Relaxed structures: LaPt3Al2

Shear strain was applied to LaPt3Al2 between [0001] and [11-20]. The strain is the decrease of the right angle between them, in hundredths of a radian. Indices refer to the conventional cell of the ordered crystal (P6/mmm). Only the atoms relaxed in the strained cells.

LaPt3Al2 (P6/mmm), relaxed in LDA (GPAW):
{"group": "P6/mmm", "cell": {"a": 5.543, "c": 3.945}, "sites": [["Al", "2c", "1/3", "2/3", 0], ["La", "1a", 0, 0, 0], ["Pt", "3g", 0, 0.5, 0.5]]}

LaPt3Al2 (P6/mmm), relaxed in SG4 (VASP):
{"group": "P6/mmm", "cell": {"a": 5.569, "c": 3.972}, "sites": [["Al", "2c", "1/3", "2/3", 0], ["La", "1a", 0, 0, 0], ["Pt", "3g", 0, 0.5, 0.5]]}

LaPt3Al2 (P6/mmm), relaxed in r2SCAN+SOC (our DFT code):
{"group": "P6/mmm", "cell": {"a": 5.619, "c": 3.968}, "sites": [["Al", "2c", "1/3", "2/3", 0], ["La", "1a", 0, 0, 0], ["Pt", "3g", 0, 0.5, 0.5]]}

LaPt3Al2 (P6/mmm), relaxed in HSE12s (our DFT code):
{"group": "P6/mmm", "cell": {"a": 5.633, "c": 3.933}, "sites": [["Al", "2c", "1/3", "2/3", 0], ["La", "1a", 0, 0, 0], ["Pt", "3g", 0, 0.5, 0.5]]}

LaPt3Al2 (P6/mmm), relaxed in vdW-DF-C09 (SIESTA):
{"group": "P6/mmm", "cell": {"a": 5.597, "c": 3.992}, "sites": [["Al", "2c", "1/3", "2/3", 0], ["La", "1a", 0, 0, 0], ["Pt", "3g", 0, 0.5, 0.5]]}

LaPt3Al2 (P6/mmm), +2.25% shear strain between [0001] and [11-20], relaxed in r2SCAN (our DFT code):
{"group": "C2/m", "cell": {"a": 5.631, "b": 9.752, "c": 3.964, "beta": 91.29}, "sites": [["Al", "4g", 0, 0.3334, 0], ["La", "2a", 0, 0, 0], ["Pt", "2d", 0, 0.5, 0.5], ["Pt", "4f", 0.25, 0.25, 0.5]]}

LaPt3Al2 (P6/mmm), +2.25% shear strain between [0001] and [11-20], relaxed in PBEsol (our DFT code):
{"group": "C2/m", "cell": {"a": 5.581, "b": 9.666, "c": 3.969, "beta": 91.29}, "sites": [["Al", "4g", 0, 0.3334, 0], ["La", "2a", 0, 0, 0], ["Pt", "2d", 0, 0.5, 0.5], ["Pt", "4f", 0.25, 0.25, 0.5]]}

LaPt3Al2 (P6/mmm), +2.25% shear strain between [0001] and [11-20], relaxed in HSE12s (our DFT code):
{"group": "C2/m", "cell": {"a": 5.634, "b": 9.757, "c": 3.934, "beta": 91.29}, "sites": [["Al", "4g", 0, 0.3334, 0], ["La", "2a", 0, 0, 0], ["Pt", "2d", 0, 0.5, 0.5], ["Pt", "4f", 0.25, 0.25, 0.5]]}

LaPt3Al2 (P6/mmm), +2.25% shear strain between [0001] and [11-20], relaxed in HSE06 (our DFT code):
{"group": "C2/m", "cell": {"a": 5.635, "b": 9.76, "c": 3.943, "beta": 91.29}, "sites": [["Al", "4g", 0, 0.3334, 0], ["La", "2a", 0, 0, 0], ["Pt", "2d", 0, 0.5, 0.5], ["Pt", "4f", 0.25, 0.25, 0.5]]}

LaPt3Al2 (P6/mmm), +2.25% shear strain between [0001] and [11-20], relaxed in vdW-DF-C09 (SIESTA):
{"group": "C2/m", "cell": {"a": 5.597, "b": 9.694, "c": 3.992, "beta": 91.29}, "sites": [["Al", "4g", 0, 0.3334, 0], ["La", "2a", 0, 0, 0], ["Pt", "2d", 0, 0.5, 0.5], ["Pt", "4f", 0.25, 0.25, 0.5]]}

LaPt3Al2 (P6/mmm), +4.5% shear strain between [0001] and [11-20], relaxed in r2SCAN (our DFT code):
{"group": "C2/m", "cell": {"a": 5.632, "b": 9.752, "c": 3.964, "beta": 92.58}, "sites": [["Al", "4g", 0, 0.3337, 0], ["La", "2a", 0, 0, 0], ["Pt", "2d", 0, 0.5, 0.5], ["Pt", "4f", 0.25, 0.25, 0.5]]}

LaPt3Al2 (P6/mmm), +4.5% shear strain between [0001] and [11-20], relaxed in PBEsol (our DFT code):
{"group": "C2/m", "cell": {"a": 5.582, "b": 9.666, "c": 3.97, "beta": 92.58}, "sites": [["Al", "4g", 0, 0.3337, 0], ["La", "2a", 0, 0, 0], ["Pt", "2d", 0, 0.5, 0.5], ["Pt", "4f", 0.25, 0.25, 0.5]]}

LaPt3Al2 (P6/mmm), +4.5% shear strain between [0001] and [11-20], relaxed in HSE12s (our DFT code):
{"group": "C2/m", "cell": {"a": 5.635, "b": 9.757, "c": 3.934, "beta": 92.58}, "sites": [["Al", "4g", 0, 0.3337, 0], ["La", "2a", 0, 0, 0], ["Pt", "2d", 0, 0.5, 0.5], ["Pt", "4f", 0.25, 0.25, 0.5]]}

LaPt3Al2 (P6/mmm), +4.5% shear strain between [0001] and [11-20], relaxed in HSE06 (our DFT code):
{"group": "C2/m", "cell": {"a": 5.636, "b": 9.76, "c": 3.944, "beta": 92.58}, "sites": [["Al", "4g", 0, 0.3337, 0], ["La", "2a", 0, 0, 0], ["Pt", "2d", 0, 0.5, 0.5], ["Pt", "4f", 0.25, 0.25, 0.5]]}

LaPt3Al2 (P6/mmm), +4.5% shear strain between [0001] and [11-20], relaxed in vdW-DF-C09 (SIESTA):
{"group": "C2/m", "cell": {"a": 5.598, "b": 9.694, "c": 3.992, "beta": 92.58}, "sites": [["Al", "4g", 0, 0.3337, 0], ["La", "2a", 0, 0, 0], ["Pt", "2d", 0, 0.5, 0.5], ["Pt", "4f", 0.25, 0.25, 0.5]]}

LaPt3Al2 (P6/mmm), +6.75% shear strain between [0001] and [11-20], relaxed in r2SCAN (our DFT code):
{"group": "C2/m", "cell": {"a": 5.634, "b": 9.752, "c": 3.966, "beta": 93.87}, "sites": [["Al", "4g", 0, 0.3341, 0], ["La", "2a", 0, 0, 0], ["Pt", "2d", 0, 0.5, 0.5], ["Pt", "4f", 0.25, 0.25, 0.5]]}

LaPt3Al2 (P6/mmm), +6.75% shear strain between [0001] and [11-20], relaxed in PBEsol (our DFT code):
{"group": "C2/m", "cell": {"a": 5.584, "b": 9.666, "c": 3.971, "beta": 93.87}, "sites": [["Al", "4g", 0, 0.3341, 0], ["La", "2a", 0, 0, 0], ["Pt", "2d", 0, 0.5, 0.5], ["Pt", "4f", 0.25, 0.25, 0.5]]}

LaPt3Al2 (P6/mmm), +6.75% shear strain between [0001] and [11-20], relaxed in LDA (GPAW):
{"group": "C2/m", "cell": {"a": 5.547, "b": 9.602, "c": 3.947, "beta": 93.87}, "sites": [["Al", "4g", 0, 0.3342, 0], ["La", "2a", 0, 0, 0], ["Pt", "2d", 0, 0.5, 0.5], ["Pt", "4f", 0.25, 0.25, 0.5]]}

LaPt3Al2 (P6/mmm), +6.75% shear strain between [0001] and [11-20], relaxed in SG4 (VASP):
{"group": "C2/m", "cell": {"a": 5.572, "b": 9.646, "c": 3.975, "beta": 93.87}, "sites": [["Al", "4g", 0, 0.3341, 0], ["La", "2a", 0, 0, 0], ["Pt", "2d", 0, 0.5, 0.5], ["Pt", "4f", 0.25, 0.25, 0.5]]}

LaPt3Al2 (P6/mmm), +6.75% shear strain between [0001] and [11-20], relaxed in r2SCAN+SOC (our DFT code):
{"group": "C2/m", "cell": {"a": 5.622, "b": 9.732, "c": 3.97, "beta": 93.87}, "sites": [["Al", "4g", 0, 0.3341, 0], ["La", "2a", 0, 0, 0], ["Pt", "2d", 0, 0.5, 0.5], ["Pt", "4f", 0.25, 0.25, 0.5]]}

LaPt3Al2 (P6/mmm), +6.75% shear strain between [0001] and [11-20], relaxed in HSE12s (our DFT code):
{"group": "C2/m", "cell": {"a": 5.636, "b": 9.757, "c": 3.936, "beta": 93.87}, "sites": [["Al", "4g", 0, 0.3342, 0], ["La", "2a", 0, 0, 0], ["Pt", "2d", 0, 0.5, 0.5], ["Pt", "4f", 0.25, 0.25, 0.5]]}

LaPt3Al2 (P6/mmm), +6.75% shear strain between [0001] and [11-20], relaxed in HSE06 (our DFT code):
{"group": "C2/m", "cell": {"a": 5.638, "b": 9.76, "c": 3.945, "beta": 93.87}, "sites": [["Al", "4g", 0, 0.3342, 0], ["La", "2a", 0, 0, 0], ["Pt", "2d", 0, 0.5, 0.5], ["Pt", "4f", 0.25, 0.25, 0.5]]}

LaPt3Al2 (P6/mmm), +6.75% shear strain between [0001] and [11-20], relaxed in vdW-DF-C09 (SIESTA):
{"group": "C2/m", "cell": {"a": 5.6, "b": 9.694, "c": 3.994, "beta": 93.87}, "sites": [["Al", "4g", 0, 0.3342, 0], ["La", "2a", 0, 0, 0], ["Pt", "2d", 0, 0.5, 0.5], ["Pt", "4f", 0.25, 0.25, 0.5]]}
